Orthorhombic Cs4Mg2Pb2As3P from first principles

Cs4Mg2Pb2As3P was built from Cs2MgCdP2 (P-4m2) by replacing 75% of the P by As in an ordered pattern, then replacing Cd by Pb.

Our DFT code relaxed the cell in PBEsol, with our DFT code's soft PAW datasets, plane waves to 420 eV, Gaussian smearing of 0.1 eV. A copy was also relaxed with the hybrid HSE06 (our DFT code), the machine-learned potential PET-MAD-S 1.6 and r2SCAN (our DFT code).

Computing times, on virtual CPUs of a shared Intel Xeon server
Method | k-points | One run
PBEsol (our DFT code) | 5×5×5 | 2 min on 2 CPUs
OFR2 (VASP) | 5×5×5 | not given
r2SCAN (our DFT code) | 5×5×5 | 2.1 min on 2 CPUs
HSE12s (VASP) | 3×3×3 | not given
HSE06 (our DFT code) | 5×5×5 | 3.2 min on 12 CPUs
PET-MAD-S 1.6 | n/a | under 1 s on 1 CPU
One run is the wall time to compute the 12-atom cell from scratch, at fixed geometry with those k-points, plus any analysis of its bands, orbitals and charges, which differs between methods.

The formation energy's elemental references include orthorhombic P. HSE06 tends to make a metal's bands too wide and its moments too large, so a GGA is often nearer to measurement. The density of states is a broadened average over interpolated bands, and can be 20% or more from the value at the Fermi level itself.

data_Cs4Mg2Pb2As3P
_symmetry_space_group_name_H-M 'Fmm2'
_symmetry_Int_Tables_number 42
_cell_length_a 9.812
_cell_length_b 10.148
_cell_length_c 16.028
_cell_angle_alpha 90
_cell_angle_beta 90
_cell_angle_gamma 90
loop_
_atom_site_label
_atom_site_fract_x
_atom_site_fract_y
_atom_site_fract_z
Mg1 0.2537 0 0.2486
As1 0.25 0.25 0.3395
As2 0 0 0.1611
P1 0 0 0.6679
Pb1 0 0.2515 0.2469
Cs1 0.25 0.25 0.0731
Cs2 0 0 0.9269
Cs3 0 0 0.4279

Property | PBEsol | HSE06 | PET-MAD-S 1.6 | r2SCAN
Formation energy (eV/atom) | −0.395 | −0.417 | −0.530 | −0.504
Volume per atom (Å³) | 33.25 | 34.70 | 34.12 | 34.57
Density of states within 0.4 eV of E_F (states/eV per atom) | 0.22 | 0.18 | n/a | 0.19
Highest phonon at Γ (cm⁻¹) | 221 | n/a | 231 | 223

It has no band gap in PBEsol. It has none in HSE06 either.

At 0 K, PBEsol finds it unstable, with imaginary vibration at the zone centre (down to 70i cm⁻¹).